Relaxed structures: Ba7Ga4As9

In Ba7Ga4As9, one Ba atom in 14 (10-fold site) was replaced by Rb, Sr or La. All runs used one cell of 40 atoms, in which the atoms and the lattice relaxed.

Ba7Ga4As9 (Pmmn), relaxed in PBEsol:
{"group": "Pmmn", "origin": 2, "cell": {"a": 10.119, "b": 16.878, "c": 6.729}, "sites": [["As", "2a", 0.25, 0.25, 0.9556], ["As", "2b", 0.25, 0.75, 0.16], ["As", "2b", 0.25, 0.75, 0.7021], ["As", "4e", 0.25, 0.0108, 0.9844], ["As", "8g", 0.0406, 0.1196, 0.5579], ["Ba", "2a", 0.25, 0.25, 0.4111], ["Ba", "4e", 0.25, 0.5346, 0.454], ["Ba", "8g", 0.0256, 0.6254, 0.946], ["Ga", "4e", 0.25, 0.1247, 0.7658], ["Ga", "4f", 0.0734, 0.75, 0.4306]]}

Rb substituting for Ba (10-fold site) in Ba7Ga4As9 (Pmmn), 1 in 14, relaxed in PBEsol:
{"group": "Pmm2", "cell": {"a": 10.14, "b": 16.872, "c": 6.686}, "sites": [["As", "1a", 0, 0, 0.0474], ["As", "1b", 0, 0.5, 0.3], ["As", "1b", 0, 0.5, 0.838], ["As", "1c", 0.5, 0, 0.1614], ["As", "1c", 0.5, 0, 0.7025], ["As", "1d", 0.5, 0.5, 0.9475], ["As", "2g", 0, 0.2402, 0.0184], ["As", "2h", 0.5, 0.2623, 0.9811], ["As", "4i", 0.2097, 0.1306, 0.444], ["As", "4i", 0.288, 0.3677, 0.5604], ["Ba", "1a", 0, 0, 0.5908], ["Ba", "2g", 0, 0.2863, 0.546], ["Ba", "2h", 0.5, 0.2177, 0.4544], ["Ba", "4i", 0.2287, 0.3771, 0.0556], ["Ba", "4i", 0.2751, 0.1262, 0.9472], ["Ga", "2e", 0.3206, 0, 0.4317], ["Ga", "2f", 0.1822, 0.5, 0.569], ["Ga", "2g", 0, 0.1259, 0.236], ["Ga", "2h", 0.5, 0.3774, 0.755], ["Rb", "1d", 0.5, 0.5, 0.4005]]}

Sr substituting for Ba (10-fold site) in Ba7Ga4As9 (Pmmn), 1 in 14, relaxed in PBEsol:
{"group": "Pmm2", "cell": {"a": 10.106, "b": 16.864, "c": 6.694}, "sites": [["As", "1a", 0, 0, 0.0458], ["As", "1b", 0, 0.5, 0.295], ["As", "1b", 0, 0.5, 0.837], ["As", "1c", 0.5, 0, 0.1605], ["As", "1c", 0.5, 0, 0.7038], ["As", "1d", 0.5, 0.5, 0.9719], ["As", "2g", 0, 0.24, 0.0158], ["As", "2h", 0.5, 0.2604, 0.9804], ["As", "4i", 0.2095, 0.1308, 0.4434], ["As", "4i", 0.2952, 0.3719, 0.5516], ["Ba", "1a", 0, 0, 0.589], ["Ba", "2g", 0, 0.287, 0.5457], ["Ba", "2h", 0.5, 0.2164, 0.4543], ["Ba", "4i", 0.2259, 0.376, 0.0536], ["Ba", "4i", 0.2754, 0.1245, 0.9465], ["Ga", "2e", 0.3232, 0, 0.4317], ["Ga", "2f", 0.1775, 0.5, 0.5654], ["Ga", "2g", 0, 0.1259, 0.2352], ["Ga", "2h", 0.5, 0.3767, 0.769], ["Sr", "1d", 0.5, 0.5, 0.4213]]}

La substituting for Ba (10-fold site) in Ba7Ga4As9 (Pmmn), 1 in 14, relaxed in PBEsol:
{"group": "Pmm2", "cell": {"a": 10.027, "b": 16.803, "c": 6.8}, "sites": [["As", "1a", 0, 0, 0.0418], ["As", "1b", 0, 0.5, 0.2915], ["As", "1b", 0, 0.5, 0.8425], ["As", "1c", 0.5, 0, 0.1566], ["As", "1c", 0.5, 0, 0.7033], ["As", "1d", 0.5, 0.5, 0.9848], ["As", "2g", 0, 0.2391, 0.0121], ["As", "2h", 0.5, 0.2599, 0.982], ["As", "4i", 0.2093, 0.131, 0.4403], ["As", "4i", 0.2987, 0.3746, 0.551], ["Ba", "1a", 0, 0, 0.5875], ["Ba", "2g", 0, 0.2847, 0.5482], ["Ba", "2h", 0.5, 0.2144, 0.4523], ["Ba", "4i", 0.2224, 0.3754, 0.0548], ["Ba", "4i", 0.2759, 0.1226, 0.9448], ["Ga", "2e", 0.3298, 0, 0.4289], ["Ga", "2f", 0.1657, 0.5, 0.5671], ["Ga", "2g", 0, 0.1254, 0.233], ["Ga", "2h", 0.5, 0.3759, 0.7765], ["La", "1d", 0.5, 0.5, 0.4282]]}
